Relaxed structures: BiSbTe3

One point defect at a time was put into a sheet of BiSbTe3: Te-on-Sb antisite; Bi-on-Te antisite (next to 1 Bi and 2 Sb); Bi vacancy. The perfect cell has 20 atoms. Its lattice was held, and the atoms relaxed.

A neutral Te-on-Sb antisite in a sheet of BiSbTe3, 20-atom cell, spin-polarized, relaxed in PBE (GPAW):
20
Lattice="0 -8.7176 0 7.5659 4.3588 0 0 0 20.4637" pbc="T T F"
Te 2.47 -6.17 6.418
Te 2.47 -2.547 6.418
Te 6.346 0 6.411
Te 6.265 -4.359 6.587
Te 3.714 0 7.434
Sb 3.868 -4.359 8.328
Bi 7.533 -2.183 8.393
Bi 7.533 2.183 8.393
Te 5.002 -2.122 10.223
Te 1.36 0 10.218
Te 5.002 2.122 10.223
Te 1.32 -4.359 10.342
Bi 6.322 -4.359 12.063
Bi 6.356 0 12.318
Sb 2.506 -6.523 12.417
Sb 2.506 -2.194 12.417
Te 0.066 -6.576 14.005
Te 3.778 -4.359 13.986
Te 0.066 -2.142 14.005
Te 3.726 0 14.037

A neutral Bi-on-Te antisite (next to 1 Bi and 2 Sb) in a sheet of BiSbTe3, 20-atom cell, relaxed in PBE (GPAW):
20
Lattice="0 -8.7176 0 7.5659 4.3588 0 0 0 20.4637" pbc="T T F"
Bi 2.599 -6.538 6.345
Te 6.245 -4.368 6.502
Te 2.594 -2.179 6.529
Te 6.245 0.009 6.502
Sb 3.799 -4.382 8.121
Sb 3.799 0.023 8.121
Bi 0.054 -6.538 8.155
Bi 7.554 2.179 8.313
Te 4.989 2.179 10.202
Te 1.292 -4.362 10.275
Te 5.006 -2.179 10.289
Te 1.292 0.003 10.275
Bi 6.316 -4.365 12.235
Sb 2.524 -2.179 12.247
Bi 6.316 0.006 12.235
Sb 2.485 -6.538 12.353
Te 0.056 -6.538 14.003
Te 3.697 -4.365 13.976
Te 0.083 -2.179 13.986
Te 3.697 0.006 13.976

A neutral Bi vacancy in a sheet of BiSbTe3, 20-atom cell, spin-polarized, relaxed in PBE (GPAW):
19
Lattice="0 -8.7176 0 7.5659 4.3588 0 0 0 20.4637" pbc="T T F"
Te 4.241 -2.179 6.13
Te 2.414 -6.538 6.505
Te 6.326 0.753 6.649
Te 6.326 3.606 6.649
Sb 3.914 -4.427 8.02
Sb 3.914 0.068 8.02
Bi 7.554 -2.179 8.486
Te 1.137 -4.372 10.229
Te 4.858 -2.179 10.237
Te 1.137 0.013 10.229
Te 4.807 2.179 10.331
Sb 2.34 -6.538 12.047
Bi 6.181 -4.321 12.235
Bi 6.181 -0.038 12.235
Sb 2.408 -2.179 12.486
Te 3.539 -4.399 13.95
Te 7.501 -2.179 13.973
Te 3.539 0.04 13.95
Te 7.465 2.179 14.01
